Computed properties of TiMn5Sn2 (Amm2)

The starting structure is that of Mn3Sn (P6_3/mmc), with 1/6 of the Mn replaced by Ti in one ordered arrangement.

How was it computed?
Structure relaxed by PBE in the program VASP. Relaxed separately: the machine-learned potential PET-OMat-S.

Computing times, on virtual CPUs of a shared server
Method | k-points | One run
PBE (VASP) | 8×8×8 | 3.6 min on 8 CPUs
PET-OMat-S | n/a | under 1 s on 1 CPU
One run is the wall time to compute the 8-atom cell from scratch, at fixed geometry with those k-points, plus any analysis of its bands, orbitals and charges, which differs between methods.

The formation energy's elemental references include antiferromagnetic fcc Mn. The spins were started parallel, and another order may lie lower.

Where are the atoms?
The crystal is orthorhombic (Amm2). Its primitive cell in JSON:
{"lattice_angstrom": [[0.0, 0.0, 4.3829], [2.4729, -4.8788, 0.0], [5.4697, -0.0003, 0.0]], "species": ["Ti", "Mn", "Mn", "Mn", "Mn", "Mn", "Sn", "Sn"], "fractional": [[0.0, 0.1313, 0.1313], [0.0, 0.1417, 0.6746], [0.0, 0.6746, 0.1417], [0.5, 0.8484, 0.3333], [0.5, 0.3333, 0.8484], [0.5, 0.8676, 0.8676], [0.5, 0.3433, 0.3433], [0.0, 0.6598, 0.6598]]}

What does the calculation predict?
Property | Method and value
Formation energy (eV/atom) | PET-OMat-S gives −0.021
Volume per atom (Å³) | PET-OMat-S gives 14.56
Bulk modulus (GPa) | PET-OMat-S gives 65

What is known of its stability?
At 0 K, PET-OMat-S finds no imaginary vibration in a supercell of 64 atoms.